Relaxed structures: PbSbO2I

In PbSbO2I, a fraction x of the I atoms was replaced by Cl. Every composition used one cell of 10 atoms with 2 of these sites, and the atoms and the lattice relaxed.

PbSbO2I (Cmcm), relaxed in PBEsol (our DFT code):
{"group": "Cmcm", "cell": {"a": 5.745, "b": 13.347, "c": 5.558}, "sites": [["I", "4c", 0, 0.2451, 0.25], ["O", "8e", 0.2245, 0.5, 0], ["Pb", "4c", 0, 0.1033, 0.75], ["Sb", "4c", 0, 0.4271, 0.75]]}

PbSbO2I (Cmcm), relaxed in AM05 (Quantum ESPRESSO):
{"group": "Cmcm", "cell": {"a": 5.768, "b": 13.545, "c": 5.574}, "sites": [["I", "4c", 0, 0.2445, 0.25], ["O", "8e", 0.2247, 0.5, 0], ["Pb", "4c", 0, 0.1025, 0.75], ["Sb", "4c", 0, 0.4282, 0.75]]}

PbSbO2I (Cmcm), relaxed in MS0 (VASP):
{"group": "Cmcm", "cell": {"a": 5.806, "b": 13.794, "c": 5.56}, "sites": [["I", "4c", 0, 0.243, 0.25], ["O", "8e", 0.2211, 0.5, 0], ["Pb", "4c", 0, 0.1021, 0.75], ["Sb", "4c", 0, 0.4303, 0.75]]}

PbSbO2I (Cmcm), relaxed in r2SCAN+rVV10 (our DFT code):
{"group": "Cmcm", "cell": {"a": 5.772, "b": 13.488, "c": 5.555}, "sites": [["I", "4c", 0, 0.2447, 0.25], ["O", "8e", 0.2221, 0.5, 0], ["Pb", "4c", 0, 0.1025, 0.75], ["Sb", "4c", 0, 0.4289, 0.75]]}

PbSbO2I (Cmcm), relaxed in PBE0 (our DFT code):
{"group": "Cmcm", "cell": {"a": 5.786, "b": 13.816, "c": 5.542}, "sites": [["I", "4c", 0, 0.2446, 0.25], ["O", "8e", 0.2205, 0.5, 0], ["Pb", "4c", 0, 0.102, 0.75], ["Sb", "4c", 0, 0.4313, 0.75]]}

PbSbO2I (Cmcm), relaxed in LDA (CP2K):
{"group": "Cmcm", "cell": {"a": 5.677, "b": 13.089, "c": 5.554}, "sites": [["I", "4c", 0, 0.2447, 0.25], ["O", "8e", 0.229, 0.5, 0], ["Pb", "4c", 0, 0.1013, 0.75], ["Sb", "4c", 0, 0.4238, 0.75]]}

Pb2Sb2O4ICl (Amm2), relaxed in PBEsol (our DFT code):
{"group": "Amm2", "cell": {"a": 5.505, "b": 5.689, "c": 12.838}, "sites": [["Cl", "2b", 0.5, 0, 0.7658], ["I", "2a", 0, 0, 0.2459], ["O", "8f", 0.2504, 0.2256, 0.4995], ["Pb", "2a", 0, 0, 0.8873], ["Pb", "2b", 0.5, 0, 0.1057], ["Sb", "2a", 0, 0, 0.5753], ["Sb", "2b", 0.5, 0, 0.4222]]}

Pb2Sb2O4ICl (Amm2), relaxed in r2SCAN (our DFT code):
{"group": "Amm2", "cell": {"a": 5.504, "b": 5.735, "c": 13.268}, "sites": [["Cl", "2b", 0.5, 0, 0.7711], ["I", "2a", 0, 0, 0.2454], ["O", "8f", 0.2504, 0.2227, 0.4992], ["Pb", "2a", 0, 0, 0.8882], ["Pb", "2b", 0.5, 0, 0.1019], ["Sb", "2a", 0, 0, 0.5714], ["Sb", "2b", 0.5, 0, 0.4253]]}

Pb2Sb2O4ICl (Amm2), relaxed in AM05 (Quantum ESPRESSO):
{"group": "Amm2", "cell": {"a": 5.515, "b": 5.717, "c": 13.119}, "sites": [["Cl", "2b", 0.5, 0, 0.773], ["I", "2a", 0, 0, 0.2456], ["O", "8f", 0.2505, 0.2254, 0.499], ["Pb", "2a", 0, 0, 0.8876], ["Pb", "2b", 0.5, 0, 0.102], ["Sb", "2a", 0, 0, 0.573], ["Sb", "2b", 0.5, 0, 0.4226]]}

Pb2Sb2O4ICl (Amm2), relaxed in MS0 (VASP):
{"group": "Amm2", "cell": {"a": 5.496, "b": 5.745, "c": 13.356}, "sites": [["Cl", "2b", 0.5, 0, 0.7751], ["I", "2a", 0, 0, 0.245], ["O", "8f", 0.2504, 0.2223, 0.499], ["Pb", "2a", 0, 0, 0.8871], ["Pb", "2b", 0.5, 0, 0.101], ["Sb", "2a", 0, 0, 0.571], ["Sb", "2b", 0.5, 0, 0.4248]]}

Pb2Sb2O4ICl (Amm2), relaxed in r2SCAN+rVV10 (our DFT code):
{"group": "Amm2", "cell": {"a": 5.499, "b": 5.703, "c": 12.946}, "sites": [["Cl", "2b", 0.5, 0, 0.7641], ["I", "2a", 0, 0, 0.2458], ["O", "8f", 0.2503, 0.2237, 0.4996], ["Pb", "2a", 0, 0, 0.888], ["Pb", "2b", 0.5, 0, 0.1055], ["Sb", "2a", 0, 0, 0.5741], ["Sb", "2b", 0.5, 0, 0.4242]]}

Pb2Sb2O4ICl (Amm2), relaxed in PBE0 (our DFT code):
{"group": "Amm2", "cell": {"a": 5.481, "b": 5.737, "c": 13.405}, "sites": [["Cl", "2b", 0.5, 0, 0.7764], ["I", "2a", 0, 0, 0.2456], ["O", "8f", 0.2505, 0.2213, 0.499], ["Pb", "2a", 0, 0, 0.8871], ["Pb", "2b", 0.5, 0, 0.0995], ["Sb", "2a", 0, 0, 0.5696], ["Sb", "2b", 0.5, 0, 0.4258]]}

Pb2Sb2O4ICl (Amm2), relaxed in LDA (CP2K):
{"group": "Amm2", "cell": {"a": 5.495, "b": 5.612, "c": 12.557}, "sites": [["Cl", "2b", 0.5, 0, 0.7622], ["I", "2a", 0, 0, 0.2455], ["O", "8f", 0.2505, 0.2302, 0.4996], ["Pb", "2a", 0, 0, 0.8901], ["Pb", "2b", 0.5, 0, 0.1053], ["Sb", "2a", 0, 0, 0.5795], ["Sb", "2b", 0.5, 0, 0.4188]]}

PbSbO2Cl (Cmcm), relaxed in HSE06 (our DFT code):
{"group": "Cmcm", "cell": {"a": 5.635, "b": 12.421, "c": 5.443}, "sites": [["Cl", "4c", 0, 0.243, 0.25], ["O", "8e", 0.2246, 0.5, 0], ["Pb", "4c", 0, 0.1177, 0.75], ["Sb", "4c", 0, 0.4225, 0.75]]}

PbSbO2Cl (Cmcm), relaxed in AM05 (Quantum ESPRESSO):
{"group": "Cmcm", "cell": {"a": 5.618, "b": 12.257, "c": 5.464}, "sites": [["Cl", "4c", 0, 0.2429, 0.25], ["O", "8e", 0.2285, 0.5, 0], ["Pb", "4c", 0, 0.1181, 0.75], ["Sb", "4c", 0, 0.4195, 0.75]]}

PbSbO2Cl (Cmcm), relaxed in MS0 (VASP):
{"group": "Cmcm", "cell": {"a": 5.648, "b": 12.373, "c": 5.459}, "sites": [["Cl", "4c", 0, 0.2422, 0.25], ["O", "8e", 0.2253, 0.5, 0], ["Pb", "4c", 0, 0.1182, 0.75], ["Sb", "4c", 0, 0.4212, 0.75]]}

PbSbO2Cl (Cmcm), relaxed in PBE0 (our DFT code):
{"group": "Cmcm", "cell": {"a": 5.632, "b": 12.407, "c": 5.442}, "sites": [["Cl", "4c", 0, 0.2432, 0.25], ["O", "8e", 0.2247, 0.5, 0], ["Pb", "4c", 0, 0.1178, 0.75], ["Sb", "4c", 0, 0.4224, 0.75]]}

PbSbO2Cl (Cmcm), relaxed in LDA (CP2K):
{"group": "Cmcm", "cell": {"a": 5.516, "b": 11.893, "c": 5.423}, "sites": [["Cl", "4c", 0, 0.2438, 0.25], ["O", "8e", 0.2327, 0.5, 0], ["Pb", "4c", 0, 0.1168, 0.75], ["Sb", "4c", 0, 0.4147, 0.75]]}
